Relaxed structures: Co3Ni4Cu

One point defect at a time was put into Co3Ni4Cu: Ni-on-Co antisite (site 1 of 2); C interstitial. The perfect cell has 32 atoms. Its lattice was held, and the atoms relaxed.

Co3Ni4Cu (P2/m), spin-polarized, relaxed in r2SCAN:
{"group": "P2/m", "cell": {"a": 4.264, "b": 4.944, "c": 4.314, "beta": 109.4}, "sites": [["Co", "1h", 0.5, 0.5, 0.5], ["Co", "2k", 0, 0.2478, 0.5], ["Cu", "1b", 0, 0.5, 0], ["Ni", "1a", 0, 0, 0], ["Ni", "1g", 0.5, 0, 0.5], ["Ni", "2j", 0.5, 0.2475, 0]]}

Co3Ni4Cu (P2/m), spin-polarized, relaxed in PBEsol:
{"group": "P2/m", "cell": {"a": 4.246, "b": 4.907, "c": 4.278, "beta": 109.52}, "sites": [["Co", "1h", 0.5, 0.5, 0.5], ["Co", "2k", 0, 0.2469, 0.5], ["Cu", "1b", 0, 0.5, 0], ["Ni", "1a", 0, 0, 0], ["Ni", "1g", 0.5, 0, 0.5], ["Ni", "2j", 0.5, 0.2492, 0]]}

A neutral Ni-on-Co antisite (site 1 of 2) in Co3Ni4Cu (P2/m), 32-atom cell, spin-polarized, relaxed in r2SCAN:
32
Lattice="-2.8868 4.9442 -4.0297 2.8868 4.9442 4.0297 5.7406 0 -4.0064" pbc="T T T"
Co 4.296 2.473 -6.02
Ni 2.14 3.722 -6.027
Ni 4.295 4.941 -6.02
Ni 2.14 6.173 -6.027
Co 4.296 7.417 -6.013
Ni 5.737 0.004 -4.006
Cu 1.426 2.474 -4.021
Co -0.73 3.717 -4.024
Co 3.586 3.716 -4.014
Ni 1.431 4.948 -4.018
Co -0.73 6.153 -4.024
Co 3.59 6.164 -4.011
Cu 5.741 7.418 -4.003
Co 2.871 2.473 -2.011
Ni 0.715 3.719 -2.018
Ni 5.027 3.724 -1.997
Ni 2.863 4.942 -2
Ni 0.716 6.165 -2.011
Ni 5.027 6.172 -1.997
Co 2.871 7.417 -2.005
Ni 2.872 9.885 -2.005
Cu 0.008 2.477 0
Cu 4.306 2.477 0.012
Ni 2.157 3.713 0.006
Co 6.469 3.716 0.019
Ni 0.001 4.949 -0.001
Ni 4.312 4.949 0.012
Co 2.157 6.183 0.006
Co 6.464 6.164 0.016
Ni 3.599 3.719 2.029
Ni 1.45 4.942 2.012
Ni 3.598 6.165 2.022

A neutral Ni-on-Co antisite (site 1 of 2) in Co3Ni4Cu (P2/m), 32-atom cell, spin-polarized, relaxed in PBEsol:
32
Lattice="-2.8554 4.9065 -4.0048 2.8554 4.9065 4.0048 5.7002 0 -3.9975" pbc="T T T"
Co 4.273 2.455 -5.995
Ni 2.134 3.688 -6.002
Ni 4.271 4.902 -5.998
Co 4.273 7.355 -5.992
Ni 5.696 0.004 -3.997
Cu 1.422 2.457 -4.004
Co -0.716 3.695 -4.003
Co 3.563 3.689 -4.001
Ni 1.427 4.911 -4.002
Ni 5.699 4.913 -3.997
Co -0.716 6.108 -4.003
Co 3.566 6.114 -3.999
Cu 5.701 7.363 -3.995
Ni 4.989 1.228 -1.997
Co 2.85 2.448 -2.007
Ni 0.711 3.683 -2.009
Ni 4.989 3.688 -1.997
Ni 2.85 4.905 -1.997
Ni 0.714 6.127 -2.001
Ni 4.989 6.133 -1.997
Co 2.85 7.361 -2.004
Ni 0.711 8.59 -1.993
Ni 2.852 9.808 -2.001
Cu 0.005 2.456 0.002
Cu 4.273 2.456 0.002
Ni 2.139 3.686 0.002
Co 6.415 3.689 0.007
Ni 4.279 4.913 0.003
Co 2.139 6.133 0.002
Co 6.412 6.114 0.005
Ni 1.428 4.905 2.001
Ni 3.564 6.127 2.005

A neutral C interstitial in Co3Ni4Cu (P2/m), 32-atom cell, spin-polarized, relaxed in r2SCAN:
33
Lattice="-2.8868 4.9442 -4.0297 2.8868 4.9442 4.0297 5.7406 0 -4.0064" pbc="T T T"
Ni 2.104 6.118 -6.061
C 2.951 7.416 -5.081
Cu 1.415 2.472 -4.01
Co -0.731 3.721 -4.021
Co 3.571 3.7 -4.02
Ni 1.408 4.906 -4.007
Co -0.744 6.137 -4.04
Co 3.609 6.11 -3.954
Cu 1.354 7.416 -3.962
Co -1.294 7.416 -2.116
Co 2.806 2.472 -2.001
Ni 0.703 3.713 -2.006
Ni 4.99 3.771 -2.031
Ni -1.427 4.919 -2.018
Ni 2.858 4.942 -2
Ni 0.729 6.147 -1.994
Ni 5.029 6.189 -1.99
Co 2.866 7.416 -1.951
Ni 5.029 8.644 -1.99
Cu -0.002 2.472 -0.013
Co 2.143 3.751 -0.01
Ni 0.001 4.953 -0.011
Ni 4.294 4.982 0.022
Co 2.155 6.167 0.008
Co 6.458 6.189 0.009
Cu 0.015 7.416 0.004
Co 6.496 3.778 0.076
Ni 3.615 3.741 2.035
Ni 5.745 4.946 2.03
Ni 1.459 4.969 2.012
Ni 3.59 6.175 2.024
Co 1.442 7.416 2.013
Ni 2.888 4.935 4.019

A neutral C interstitial in Co3Ni4Cu (P2/m), 32-atom cell, spin-polarized, relaxed in PBEsol:
33
Lattice="-2.8554 4.9065 -4.0048 2.8554 4.9065 4.0048 5.7002 0 -3.9975" pbc="T T T"
Ni 2.098 6.078 -6.037
C 2.955 7.36 -5.034
Cu 1.413 2.453 -3.994
Co -0.717 3.694 -4
Co 3.546 3.679 -4.008
Ni 1.401 4.876 -3.991
Co -0.733 6.093 -4.019
Co 3.591 6.06 -3.939
Ni 0.703 1.23 -1.998
Co 2.8 2.453 -2.004
Ni 0.703 3.677 -1.998
Ni 4.953 3.735 -2.032
Ni -1.415 4.882 -2.009
Ni 2.831 4.906 -1.996
Ni 0.722 6.11 -1.989
Ni 4.991 6.145 -1.987
Co 2.851 7.36 -1.957
Co 7.125 7.36 -1.994
Ni 4.991 8.575 -1.987
Cu -0.006 2.453 -0.015
Co 2.123 3.72 -0.014
Ni 0.005 4.911 -0.012
Ni 4.257 4.937 0.014
Co 2.138 6.119 0.005
Co 6.402 6.134 -0.004
Cu 0.016 7.36 0.007
Cu 4.203 2.453 0.055
Co 6.446 3.754 0.066
Co 1.562 2.453 1.909
Ni 3.577 3.703 2.016
Ni 1.441 4.931 1.996
Ni 5.687 4.907 2.009
Ni 2.861 4.902 3.992
